Relaxed structures: YScGa4N6

Biaxial strain was applied to YScGa4N6 in the (001) plane. Positive strain is tensile. Indices refer to the conventional cell of the ordered crystal (Cm). On the hexagonal axes of the simpler crystal in which Sc and Ga aren't told apart, (001) is of the type {0001}. The atoms and the rest of the lattice relaxed, so that the only stress is the imposed one.

YScGa4N6 (Cm), -2.4% biaxial strain in the (001) plane, relaxed in PBE (Quantum ESPRESSO):
{"group": "Cm", "cell": {"a": 5.719, "b": 9.932, "c": 5.391, "beta": 90.2}, "sites": [["Ga", "4b", 0.1682, 0.1698, 0.492], ["Ga", "4b", 0.3357, 0.3271, 0.9943], ["N", "2a", 0.1756, 0.5, 0.9169], ["N", "2a", 0.3006, 0, 0.3809], ["N", "4b", 0.1547, 0.1761, 0.8581], ["N", "4b", 0.3561, 0.3133, 0.3565], ["Sc", "2a", 0.3164, 0, 0.9917], ["Y", "2a", 0.1782, 0.5, 0.4847]]}

YScGa4N6 (Cm), -1.2% biaxial strain in the (001) plane, relaxed in PBE (Quantum ESPRESSO):
{"group": "Cm", "cell": {"a": 5.79, "b": 10.054, "c": 5.331, "beta": 90.16}, "sites": [["Ga", "4b", 0.1679, 0.1698, 0.4908], ["Ga", "4b", 0.336, 0.3269, 0.993], ["N", "2a", 0.1759, 0.5, 0.9184], ["N", "2a", 0.3001, 0, 0.3822], ["N", "4b", 0.1546, 0.1762, 0.8611], ["N", "4b", 0.3562, 0.3131, 0.3597], ["Sc", "2a", 0.3165, 0, 0.9876], ["Y", "2a", 0.1779, 0.5, 0.4785]]}

YScGa4N6 (Cm), +1.2% biaxial strain in the (001) plane, relaxed in PBE (Quantum ESPRESSO):
{"group": "Cm", "cell": {"a": 5.93, "b": 10.298, "c": 5.212, "beta": 90.11}, "sites": [["Ga", "4b", 0.1676, 0.1699, 0.488], ["Ga", "4b", 0.3366, 0.3263, 0.9901], ["N", "2a", 0.1756, 0.5, 0.9223], ["N", "2a", 0.3002, 0, 0.3859], ["N", "4b", 0.1545, 0.1762, 0.867], ["N", "4b", 0.3563, 0.3131, 0.3659], ["Sc", "2a", 0.3161, 0, 0.9793], ["Y", "2a", 0.178, 0.5, 0.4666]]}

YScGa4N6 (Cm), +2.4% biaxial strain in the (001) plane, relaxed in PBE (Quantum ESPRESSO):
{"group": "Cm", "cell": {"a": 6.001, "b": 10.42, "c": 5.152, "beta": 90.09}, "sites": [["Ga", "4b", 0.1675, 0.17, 0.4863], ["Ga", "4b", 0.3369, 0.3258, 0.9885], ["N", "2a", 0.1751, 0.5, 0.9243], ["N", "2a", 0.3007, 0, 0.3882], ["N", "4b", 0.1544, 0.1761, 0.8699], ["N", "4b", 0.3563, 0.3131, 0.3689], ["Sc", "2a", 0.3158, 0, 0.9752], ["Y", "2a", 0.1783, 0.5, 0.4609]]}

YScGa4N6 (Cm), +2.4% biaxial strain in the (001) plane, other dimensions held, relaxed in PBE (Quantum ESPRESSO):
{"group": "Cm", "cell": {"a": 6.001, "b": 10.42, "c": 5.271, "beta": 90.14}, "sites": [["Ga", "4b", 0.1673, 0.17, 0.4881], ["Ga", "4b", 0.3371, 0.326, 0.9907], ["N", "2a", 0.1752, 0.5, 0.9211], ["N", "2a", 0.3005, 0, 0.3849], ["N", "4b", 0.1551, 0.1759, 0.8667], ["N", "4b", 0.3556, 0.3135, 0.3657], ["Sc", "2a", 0.3165, 0, 0.9806], ["Y", "2a", 0.1776, 0.5, 0.467]]}
